Relaxed structures: YbTlSSe

Films of YbTlSSe with (11-20) faces were cut to different thicknesses. Each has the bulk's composition, and bare surfaces. The in-plane lattice was held at the bulk's, and all atoms relaxed.

YbTlSSe (R3m), relaxed in PBE (VASP):
{"group": "R3m", "cell": {"a": 4.179, "c": 20.758}, "sites": [["S", "3a", 0, 0, 0.7404], ["Se", "3a", 0, 0, 0.2553], ["Tl", "3a", 0, 0, 0.4988], ["Yb", "3a", 0, 0, 0.0055]]}

The (11-20) surface of YbTlSSe (R3m), 4.2 Å film, relaxed in PBE (VASP):
8
Lattice="7.3282 -0.0002 0 -2.3823 6.834 0 0 0 15.0892" pbc="T T F"
Se 1.127 1.758 6.343
S 3.85 5.071 6.59
Yb 6.082 3.461 6.845
Tl 1.305 6.795 6.871
Yb 7.274 0.044 8.244
Tl 2.497 3.378 8.218
S 5.041 1.654 8.499
Se -0.064 5.175 8.746

The (11-20) surface of YbTlSSe (R3m), 6.3 Å film, relaxed in PBE (VASP):
12
Lattice="7.3282 -0.0002 0 -2.3823 6.834 0 0 0 17.1784" pbc="T T F"
Tl 1.338 6.821 6.341
Se 1.187 1.91 6.695
S 3.816 4.947 6.7
Yb 6.024 3.382 6.819
S 4.982 1.631 8.589
Tl 2.557 3.508 8.589
Se -0.013 5.215 8.589
Yb 4.837 6.779 8.589
Yb 6.024 3.382 10.36
Se 1.187 1.91 10.483
S 3.816 4.947 10.479
Tl 1.338 6.821 10.837

The (11-20) surface of YbTlSSe (R3m), 8.4 Å film, relaxed in PBE (VASP):
16
Lattice="7.3282 -0.0002 0 -2.3823 6.834 0 0 0 19.2676" pbc="T T F"
Tl 1.453 6.809 6.317
Se 0.964 1.757 6.376
S 3.8 4.919 6.827
Yb -1.163 3.564 6.99
Tl 2.54 3.066 8.125
Yb 7.165 0.043 8.549
S 4.95 1.783 8.572
Se 0.075 5.395 8.775
Se 1.266 1.978 10.493
Yb 5.974 3.46 10.718
S 3.759 5.2 10.696
Tl 1.349 6.483 11.143
Yb 0.028 0.147 12.277
S 4.991 1.502 12.44
Se -0.227 5.174 12.892
Tl 2.645 3.392 12.951
